Relaxed structures: Mg2Sc2Ir4B

In Mg2Sc2Ir4B, every Ir atom was replaced by Cu, Pt or Au. Each began in the structure of Mg2Sc2Ir4B, and the atoms and the lattice relaxed within its symmetry.

Mg2Sc2Ir4B (I4/mmm), relaxed in r2SCAN+SOC:
{"group": "I4/mmm", "cell": {"a": 5.993, "c": 7.588}, "sites": [["B", "2a", 0, 0, 0], ["Ir", "8h", 0.2425, 0.2425, 0], ["Mg", "4e", 0, 0, 0.2981], ["Sc", "4d", 0, 0.5, 0.25]]}

Mg2Sc2Cu4B (I4/mmm), unstable to distortion according to a learned potential, relaxed in PBEsol:
{"group": "I4/mmm", "cell": {"a": 6.101, "c": 7.243}, "sites": [["B", "2a", 0, 0, 0], ["Cu", "8h", 0.2284, 0.2284, 0], ["Mg", "4e", 0, 0, 0.3128], ["Sc", "4d", 0, 0.5, 0.25]]}

Mg2Sc2Cu4B (I4/mmm), unstable to distortion according to a learned potential, relaxed in r2SCAN+SOC:
{"group": "I4/mmm", "cell": {"a": 6.154, "c": 7.249}, "sites": [["B", "2a", 0, 0, 0], ["Cu", "8h", 0.2266, 0.2266, 0], ["Mg", "4e", 0, 0, 0.3137], ["Sc", "4d", 0, 0.5, 0.25]]}

Mg2Sc2Cu4B (I4/mmm), unstable to distortion according to a learned potential, relaxed in HSE06:
{"group": "I4/mmm", "cell": {"a": 6.222, "c": 7.241}, "sites": [["B", "2a", 0, 0, 0], ["Cu", "8h", 0.2262, 0.2262, 0], ["Mg", "4e", 0, 0, 0.3139], ["Sc", "4d", 0, 0.5, 0.25]]}

Mg2Sc2Pt4B (I4/mmm), unstable to distortion according to a learned potential, relaxed in PBEsol:
{"group": "I4/mmm", "cell": {"a": 6.172, "c": 7.52}, "sites": [["B", "2a", 0, 0, 0], ["Mg", "4e", 0, 0, 0.3044], ["Pt", "8h", 0.2387, 0.2387, 0], ["Sc", "4d", 0, 0.5, 0.25]]}

Mg2Sc2Pt4B (I4/mmm), unstable to distortion according to a learned potential, relaxed in r2SCAN+SOC:
{"group": "I4/mmm", "cell": {"a": 6.208, "c": 7.539}, "sites": [["B", "2a", 0, 0, 0], ["Mg", "4e", 0, 0, 0.3063], ["Pt", "8h", 0.2377, 0.2377, 0], ["Sc", "4d", 0, 0.5, 0.25]]}

Mg2Sc2Pt4B (I4/mmm), unstable to distortion according to a learned potential, relaxed in HSE06:
{"group": "I4/mmm", "cell": {"a": 6.221, "c": 7.531}, "sites": [["B", "2a", 0, 0, 0], ["Mg", "4e", 0, 0, 0.3068], ["Pt", "8h", 0.2368, 0.2368, 0], ["Sc", "4d", 0, 0.5, 0.25]]}

Mg2Sc2Au4B (I4/mmm), unstable to distortion according to a learned potential, relaxed in PBEsol:
{"group": "I4/mmm", "cell": {"a": 6.491, "c": 7.413}, "sites": [["Au", "8h", 0.2356, 0.2356, 0], ["B", "2a", 0, 0, 0], ["Mg", "4e", 0, 0, 0.3114], ["Sc", "4d", 0, 0.5, 0.25]]}

Mg2Sc2Au4B (I4/mmm), unstable to distortion according to a learned potential, relaxed in r2SCAN+SOC:
{"group": "I4/mmm", "cell": {"a": 6.566, "c": 7.343}, "sites": [["Au", "8h", 0.2329, 0.2329, 0], ["B", "2a", 0, 0, 0], ["Mg", "4e", 0, 0, 0.3141], ["Sc", "4d", 0, 0.5, 0.25]]}

Mg2Sc2Au4B (I4/mmm), unstable to distortion according to a learned potential, relaxed in HSE06:
{"group": "I4/mmm", "cell": {"a": 6.604, "c": 7.34}, "sites": [["Au", "8h", 0.2322, 0.2322, 0], ["B", "2a", 0, 0, 0], ["Mg", "4e", 0, 0, 0.3142], ["Sc", "4d", 0, 0.5, 0.25]]}

Mg2Sc2Au4B (I4/mmm), held on the lattice of Mg2Sc2Ir4B, relaxed in r2SCAN:
{"group": "I4/mmm", "cell": {"a": 6.015, "c": 7.543}, "sites": [["Au", "8h", 0.2483, 0.2483, 0], ["B", "2a", 0, 0, 0], ["Mg", "4e", 0, 0, 0.2955], ["Sc", "4d", 0, 0.5, 0.25]]}

Mg2Sc2Au4B (I4/mmm), held on the lattice of Mg2Sc2Ir4B, relaxed in PBEsol:
{"group": "I4/mmm", "cell": {"a": 5.957, "c": 7.57}, "sites": [["Au", "8h", 0.2496, 0.2496, 0], ["B", "2a", 0, 0, 0], ["Mg", "4e", 0, 0, 0.2924], ["Sc", "4d", 0, 0.5, 0.25]]}

Mg2Sc2Au4B (I4/mmm), held on the lattice of Mg2Sc2Ir4B, relaxed in r2SCAN+SOC:
{"group": "I4/mmm", "cell": {"a": 5.993, "c": 7.588}, "sites": [["Au", "8h", 0.2487, 0.2487, 0], ["B", "2a", 0, 0, 0], ["Mg", "4e", 0, 0, 0.2946], ["Sc", "4d", 0, 0.5, 0.25]]}

Mg2Sc2Au4B (I4/mmm), held on the lattice of Mg2Sc2Ir4B, relaxed in HSE06:
{"group": "I4/mmm", "cell": {"a": 6.012, "c": 7.503}, "sites": [["Au", "8h", 0.2477, 0.2477, 0], ["B", "2a", 0, 0, 0], ["Mg", "4e", 0, 0, 0.296], ["Sc", "4d", 0, 0.5, 0.25]]}
